Relaxed structures: HfSnPtSe6

Hydrostatic pressure was applied to HfSnPtSe6. The atoms and the lattice relaxed at each pressure.

HfSnPtSe6 (R3), relaxed in HSE06+D3 (VASP):
{"group": "R3", "cell": {"a": 6.447, "c": 18.885}, "sites": [["Hf", "3a", 0, 0, 0.6677], ["Pt", "3a", 0, 0, 0.0002], ["Se", "9b", 0.0011, 0.3137, 0.0798], ["Se", "9b", 0.0229, 0.6702, 0.5868], ["Sn", "3a", 0, 0, 0.3322]]}

HfSnPtSe6 (R3), relaxed in rev-vdW-DF2 (VASP):
{"group": "R3", "cell": {"a": 6.503, "c": 18.242}, "sites": [["Hf", "3a", 0, 0, 0.3306], ["Pt", "3a", 0, 0, 0.9996], ["Se", "9b", 0.0105, 0.6932, 0.0844], ["Se", "9b", 0.0196, 0.3517, 0.5823], ["Sn", "3a", 0, 0, 0.6697]]}

HfSnPtSe6 (R3), at 1 GPa, relaxed in HSE06+D3 (VASP):
{"group": "R3", "cell": {"a": 6.419, "c": 18.197}, "sites": [["Hf", "3a", 0, 0, 0.3317], ["Pt", "3a", 0, 0, 0.9997], ["Se", "9b", 0.005, 0.6901, 0.083], ["Se", "9b", 0.0208, 0.3515, 0.5837], ["Sn", "3a", 0, 0, 0.6685]]}

HfSnPtSe6 (R3), at 1 GPa, relaxed in rev-vdW-DF2 (VASP):
{"group": "R3", "cell": {"a": 6.478, "c": 17.769}, "sites": [["Hf", "3a", 0, 0, 0.6701], ["Pt", "3a", 0, 0, 0.0005], ["Se", "9b", 0.0028, 0.3165, 0.0867], ["Se", "9b", 0.027, 0.6786, 0.58], ["Sn", "3a", 0, 0, 0.3295]]}

HfSnPtSe6 (R3), at 2 GPa, relaxed in HSE06+D3 (VASP):
{"group": "R3", "cell": {"a": 6.396, "c": 17.783}, "sites": [["Hf", "3a", 0, 0, 0.6689], ["Pt", "3a", 0, 0, 0.0004], ["Se", "9b", 0.0041, 0.3166, 0.085], ["Se", "9b", 0.024, 0.673, 0.5817], ["Sn", "3a", 0, 0, 0.3307]]}

HfSnPtSe6 (R3), at 2 GPa, relaxed in rev-vdW-DF2 (VASP):
{"group": "R3", "cell": {"a": 6.455, "c": 17.445}, "sites": [["Hf", "3a", 0, 0, 0.6704], ["Pt", "3a", 0, 0, 0.0006], ["Se", "9b", 0.0037, 0.3176, 0.0883], ["Se", "9b", 0.0272, 0.6796, 0.5783], ["Sn", "3a", 0, 0, 0.329]]}

HfSnPtSe6 (R3), at 2 GPa, relaxed in r2SCAN+D3(BJ) (VASP):
{"group": "R3", "cell": {"a": 6.42, "c": 17.679}, "sites": [["Hf", "3a", 0, 0, 0.3307], ["Pt", "3a", 0, 0, 0.9996], ["Se", "9b", 0.0083, 0.6909, 0.0859], ["Se", "9b", 0.0198, 0.3492, 0.5808], ["Sn", "3a", 0, 0, 0.6697]]}

HfSnPtSe6 (R3), at 3 GPa, relaxed in HSE06+D3 (VASP):
{"group": "R3", "cell": {"a": 6.374, "c": 17.479}, "sites": [["Hf", "3a", 0, 0, 0.3306], ["Pt", "3a", 0, 0, 0.9995], ["Se", "9b", 0.0075, 0.6911, 0.0865], ["Se", "9b", 0.0208, 0.3489, 0.5801], ["Sn", "3a", 0, 0, 0.6698]]}

HfSnPtSe6 (R3), at 3 GPa, relaxed in rev-vdW-DF2 (VASP):
{"group": "R3", "cell": {"a": 6.432, "c": 17.2}, "sites": [["Hf", "3a", 0, 0, 0.6707], ["Pt", "3a", 0, 0, 0.0007], ["Se", "9b", 0.0045, 0.3185, 0.0897], ["Se", "9b", 0.0273, 0.6803, 0.577], ["Sn", "3a", 0, 0, 0.3286]]}

HfSnPtSe6 (R3), at 4 GPa, relaxed in HSE06+D3 (VASP):
{"group": "R3", "cell": {"a": 6.352, "c": 17.242}, "sites": [["Hf", "3a", 0, 0, 0.3302], ["Pt", "3a", 0, 0, 0.9994], ["Se", "9b", 0.0084, 0.6915, 0.0878], ["Se", "9b", 0.0207, 0.3479, 0.5789], ["Sn", "3a", 0, 0, 0.6704]]}

HfSnPtSe6 (R3), at 4 GPa, relaxed in rev-vdW-DF2 (VASP):
{"group": "R3", "cell": {"a": 6.421, "c": 16.912}, "sites": [["Hf", "3a", 0, 0, 0.6709], ["Pt", "3a", 0, 0, 0.0006], ["Se", "9b", 0.0047, 0.3189, 0.0911], ["Se", "9b", 0.0273, 0.6813, 0.5757], ["Sn", "3a", 0, 0, 0.3283]]}

HfSnPtSe6 (R3), at 4 GPa, relaxed in r2SCAN+D3(BJ) (VASP):
{"group": "R3", "cell": {"a": 6.378, "c": 17.223}, "sites": [["Hf", "3a", 0, 0, 0.6699], ["Pt", "3a", 0, 0, 0.0006], ["Se", "9b", 0.0055, 0.3192, 0.0882], ["Se", "9b", 0.0246, 0.6765, 0.5784], ["Sn", "3a", 0, 0, 0.3295]]}
